Relaxed structures: NiGe

Biaxial strain was applied to NiGe in the (001) plane. Positive strain is tensile. The atoms and the rest of the lattice relaxed, so that the only stress is the imposed one.

NiGe (C2/m), relaxed in r2SCAN:
{"group": "C2/m", "cell": {"a": 11.681, "b": 3.783, "c": 4.895, "beta": 101.24}, "sites": [["Ge", "4i", 0.0701, 0.5, 0.2898], ["Ge", "4i", 0.1862, 0, 0.825], ["Ni", "2a", 0, 0, 0], ["Ni", "2c", 0, 0, 0.5], ["Ni", "4i", 0.2047, 0, 0.3291]]}

NiGe (C2/m), relaxed in PBEsol:
{"group": "C2/m", "cell": {"a": 11.611, "b": 3.775, "c": 4.889, "beta": 101.31}, "sites": [["Ge", "4i", 0.0714, 0.5, 0.2907], ["Ge", "4i", 0.1852, 0, 0.8254], ["Ni", "2a", 0, 0, 0], ["Ni", "2c", 0, 0, 0.5], ["Ni", "4i", 0.2058, 0, 0.3307]]}

NiGe (C2/m), relaxed in r2SCAN+rVV10:
{"group": "C2/m", "cell": {"a": 11.623, "b": 3.773, "c": 4.881, "beta": 101.44}, "sites": [["Ge", "4i", 0.0707, 0.5, 0.2908], ["Ge", "4i", 0.186, 0, 0.8258], ["Ni", "2a", 0, 0, 0], ["Ni", "2c", 0, 0, 0.5], ["Ni", "4i", 0.2056, 0, 0.33]]}

NiGe (C2/m), relaxed in HSE06:
{"group": "C2/m", "cell": {"a": 11.697, "b": 3.757, "c": 4.889, "beta": 101.24}, "sites": [["Ge", "4i", 0.0717, 0.5, 0.2906], ["Ge", "4i", 0.1853, 0, 0.825], ["Ni", "2a", 0, 0, 0], ["Ni", "2c", 0, 0, 0.5], ["Ni", "4i", 0.205, 0, 0.3281]]}

NiGe (C2/m), +0.5% biaxial strain in the (001) plane, relaxed in r2SCAN:
{"group": "C2/m", "cell": {"a": 11.739, "b": 3.802, "c": 4.878, "beta": 101.43}, "sites": [["Ge", "4i", 0.07, 0.5, 0.2903], ["Ge", "4i", 0.1863, 0, 0.8248], ["Ni", "2a", 0, 0, 0], ["Ni", "2c", 0, 0, 0.5], ["Ni", "4i", 0.2044, 0, 0.3294]]}

NiGe (C2/m), +0.5% biaxial strain in the (001) plane, relaxed in PBEsol:
{"group": "C2/m", "cell": {"a": 11.669, "b": 3.794, "c": 4.872, "beta": 101.48}, "sites": [["Ge", "4i", 0.0714, 0.5, 0.2914], ["Ge", "4i", 0.1853, 0, 0.8252], ["Ni", "2a", 0, 0, 0], ["Ni", "2c", 0, 0, 0.5], ["Ni", "4i", 0.2056, 0, 0.3309]]}

NiGe (C2/m), +0.5% biaxial strain in the (001) plane, relaxed in r2SCAN+rVV10:
{"group": "C2/m", "cell": {"a": 11.682, "b": 3.792, "c": 4.865, "beta": 101.63}, "sites": [["Ge", "4i", 0.0706, 0.5, 0.2914], ["Ge", "4i", 0.1861, 0, 0.8256], ["Ni", "2a", 0, 0, 0], ["Ni", "2c", 0, 0, 0.5], ["Ni", "4i", 0.2053, 0, 0.3302]]}

NiGe (C2/m), +0.5% biaxial strain in the (001) plane, relaxed in HSE06:
{"group": "C2/m", "cell": {"a": 11.756, "b": 3.776, "c": 4.874, "beta": 101.41}, "sites": [["Ge", "4i", 0.0717, 0.5, 0.2912], ["Ge", "4i", 0.1854, 0, 0.8247], ["Ni", "2a", 0, 0, 0], ["Ni", "2c", 0, 0, 0.5], ["Ni", "4i", 0.2046, 0, 0.3282]]}

NiGe (C2/m), +1% biaxial strain in the (001) plane, relaxed in r2SCAN:
{"group": "C2/m", "cell": {"a": 11.798, "b": 3.821, "c": 4.863, "beta": 101.64}, "sites": [["Ge", "4i", 0.0699, 0.5, 0.2909], ["Ge", "4i", 0.1865, 0, 0.8247], ["Ni", "2a", 0, 0, 0], ["Ni", "2c", 0, 0, 0.5], ["Ni", "4i", 0.2041, 0, 0.3296]]}

NiGe (C2/m), +1% biaxial strain in the (001) plane, relaxed in PBEsol:
{"group": "C2/m", "cell": {"a": 11.727, "b": 3.813, "c": 4.856, "beta": 101.69}, "sites": [["Ge", "4i", 0.0714, 0.5, 0.2921], ["Ge", "4i", 0.1854, 0, 0.8251], ["Ni", "2a", 0, 0, 0], ["Ni", "2c", 0, 0, 0.5], ["Ni", "4i", 0.2054, 0, 0.3312]]}

NiGe (C2/m), +1% biaxial strain in the (001) plane, relaxed in r2SCAN+rVV10:
{"group": "C2/m", "cell": {"a": 11.74, "b": 3.811, "c": 4.85, "beta": 101.84}, "sites": [["Ge", "4i", 0.0706, 0.5, 0.292], ["Ge", "4i", 0.1862, 0, 0.8255], ["Ni", "2a", 0, 0, 0], ["Ni", "2c", 0, 0, 0.5], ["Ni", "4i", 0.2051, 0, 0.3305]]}

NiGe (C2/m), +1% biaxial strain in the (001) plane, relaxed in HSE06:
{"group": "C2/m", "cell": {"a": 11.814, "b": 3.795, "c": 4.86, "beta": 101.61}, "sites": [["Ge", "4i", 0.0716, 0.5, 0.2917], ["Ge", "4i", 0.1855, 0, 0.8244], ["Ni", "2a", 0, 0, 0], ["Ni", "2c", 0, 0, 0.5], ["Ni", "4i", 0.2043, 0, 0.3284]]}

NiGe (C2/m), +1.5% biaxial strain in the (001) plane, relaxed in r2SCAN:
{"group": "C2/m", "cell": {"a": 11.856, "b": 3.84, "c": 4.849, "beta": 101.87}, "sites": [["Ge", "4i", 0.0699, 0.5, 0.2914], ["Ge", "4i", 0.1866, 0, 0.8247], ["Ni", "2a", 0, 0, 0], ["Ni", "2c", 0, 0, 0.5], ["Ni", "4i", 0.2038, 0, 0.3299]]}

NiGe (C2/m), +1.5% biaxial strain in the (001) plane, relaxed in PBEsol:
{"group": "C2/m", "cell": {"a": 11.785, "b": 3.832, "c": 4.841, "beta": 101.93}, "sites": [["Ge", "4i", 0.0715, 0.5, 0.2928], ["Ge", "4i", 0.1855, 0, 0.8251], ["Ni", "2a", 0, 0, 0], ["Ni", "2c", 0, 0, 0.5], ["Ni", "4i", 0.2052, 0, 0.3315]]}

NiGe (C2/m), +1.5% biaxial strain in the (001) plane, relaxed in r2SCAN+rVV10:
{"group": "C2/m", "cell": {"a": 11.798, "b": 3.829, "c": 4.837, "beta": 102.08}, "sites": [["Ge", "4i", 0.0706, 0.5, 0.2927], ["Ge", "4i", 0.1863, 0, 0.8254], ["Ni", "2a", 0, 0, 0], ["Ni", "2c", 0, 0, 0.5], ["Ni", "4i", 0.2049, 0, 0.3308]]}

NiGe (C2/m), +1.5% biaxial strain in the (001) plane, relaxed in HSE06:
{"group": "C2/m", "cell": {"a": 11.873, "b": 3.813, "c": 4.847, "beta": 101.81}, "sites": [["Ge", "4i", 0.0716, 0.5, 0.2921], ["Ge", "4i", 0.1856, 0, 0.8242], ["Ni", "2a", 0, 0, 0], ["Ni", "2c", 0, 0, 0.5], ["Ni", "4i", 0.204, 0, 0.3286]]}

NiGe (C2/m), +1.5% biaxial strain in the (001) plane, other dimensions held, relaxed in r2SCAN:
{"group": "C2/m", "cell": {"a": 11.856, "b": 3.84, "c": 4.897, "beta": 101.4}, "sites": [["Ge", "4i", 0.0691, 0.5, 0.2895], ["Ge", "4i", 0.1867, 0, 0.8237], ["Ni", "2a", 0, 0, 0], ["Ni", "2c", 0, 0, 0.5], ["Ni", "4i", 0.2029, 0, 0.3286]]}

NiGe (C2/m), +1.5% biaxial strain in the (001) plane, other dimensions held, relaxed in PBEsol:
{"group": "C2/m", "cell": {"a": 11.785, "b": 3.832, "c": 4.892, "beta": 101.47}, "sites": [["Ge", "4i", 0.0707, 0.5, 0.291], ["Ge", "4i", 0.1856, 0, 0.8242], ["Ni", "2a", 0, 0, 0], ["Ni", "2c", 0, 0, 0.5], ["Ni", "4i", 0.2044, 0, 0.3304]]}

NiGe (C2/m), +1.5% biaxial strain in the (001) plane, other dimensions held, relaxed in r2SCAN+rVV10:
{"group": "C2/m", "cell": {"a": 11.798, "b": 3.829, "c": 4.884, "beta": 101.61}, "sites": [["Ge", "4i", 0.0698, 0.5, 0.2907], ["Ge", "4i", 0.1865, 0, 0.8246], ["Ni", "2a", 0, 0, 0], ["Ni", "2c", 0, 0, 0.5], ["Ni", "4i", 0.204, 0, 0.3296]]}

NiGe (C2/m), +1.5% biaxial strain in the (001) plane, other dimensions held, relaxed in HSE06:
{"group": "C2/m", "cell": {"a": 11.873, "b": 3.813, "c": 4.892, "beta": 101.42}, "sites": [["Ge", "4i", 0.071, 0.5, 0.2907], ["Ge", "4i", 0.1857, 0, 0.8237], ["Ni", "2a", 0, 0, 0], ["Ni", "2c", 0, 0, 0.5], ["Ni", "4i", 0.2035, 0, 0.3276]]}
